Relaxed structures: Tl6ClBr5

In Tl6ClBr5, every Tl atom was replaced by Rb or In. Each began in the structure of Tl6ClBr5, and the atoms and the lattice relaxed within its symmetry.

Tl6ClBr5 (C2/m), unstable to distortion according to a learned potential, relaxed in PBEsol (VASP):
{"group": "C2/m", "cell": {"a": 11.034, "b": 7.786, "c": 8.685, "beta": 108.51}, "sites": [["Br", "2c", 0, 0, 0.5], ["Br", "4i", 0.1664, 0, 0.1653], ["Br", "4i", 0.1669, 0.5, 0.1679], ["Cl", "2d", 0, 0.5, 0.5], ["Tl", "4f", 0.25, 0.25, 0.5], ["Tl", "8j", 0.082, 0.2544, 0.8283]]}

Rb6ClBr5 (C2/m), relaxed in PBEsol (VASP):
{"group": "C2/m", "cell": {"a": 11.463, "b": 8.094, "c": 9.037, "beta": 108.49}, "sites": [["Br", "2c", 0, 0, 0.5], ["Br", "4i", 0.1664, 0, 0.1665], ["Br", "4i", 0.167, 0.5, 0.1675], ["Cl", "2d", 0, 0.5, 0.5], ["Rb", "4f", 0.25, 0.25, 0.5], ["Rb", "8j", 0.0822, 0.2536, 0.8288]]}

In6ClBr5 (C2/m), unstable to distortion according to a learned potential, relaxed in PBEsol (VASP):
{"group": "C2/m", "cell": {"a": 10.936, "b": 7.712, "c": 8.597, "beta": 108.56}, "sites": [["Br", "2c", 0, 0, 0.5], ["Br", "4i", 0.1653, 0, 0.1647], ["Br", "4i", 0.1681, 0.5, 0.1679], ["Cl", "2d", 0, 0.5, 0.5], ["In", "4f", 0.25, 0.25, 0.5], ["In", "8j", 0.0817, 0.2561, 0.8273]]}
